Relaxed structures: LaRh3

In LaRh3 at 12 GPa, every Rh atom was replaced by Ni, Ag or Ir. Each began in the structure of LaRh3, and the atoms and the lattice relaxed at 12 GPa within its symmetry.

LaNi3 (R-3m), at 12 GPa, relaxed in PBEsol (VASP):
{"group": "R-3m", "cell": {"a": 4.846, "c": 23.97}, "sites": [["La", "3a", 0, 0, 0], ["La", "6c", 0, 0, 0.1385], ["Ni", "3b", 0, 0, 0.5], ["Ni", "6c", 0, 0, 0.3326], ["Ni", "18h", 0.0004, 0.5002, 0.0814]]}

LaAg3 (R-3m), at 12 GPa, relaxed in PBEsol (VASP):
{"group": "R-3m", "cell": {"a": 5.414, "c": 26.936}, "sites": [["Ag", "3b", 0, 0, 0.5], ["Ag", "6c", 0, 0, 0.3323], ["Ag", "18h", 0.0003, 0.5001, 0.0828], ["La", "3a", 0, 0, 0], ["La", "6c", 0, 0, 0.146]]}

LaIr3 (R-3m), at 12 GPa, relaxed in PBEsol (VASP):
{"group": "R-3m", "cell": {"a": 5.254, "c": 25.984}, "sites": [["Ir", "3b", 0, 0, 0.5], ["Ir", "6c", 0, 0, 0.3323], ["Ir", "18h", 0.0021, 0.501, 0.081], ["La", "3a", 0, 0, 0], ["La", "6c", 0, 0, 0.1406]]}
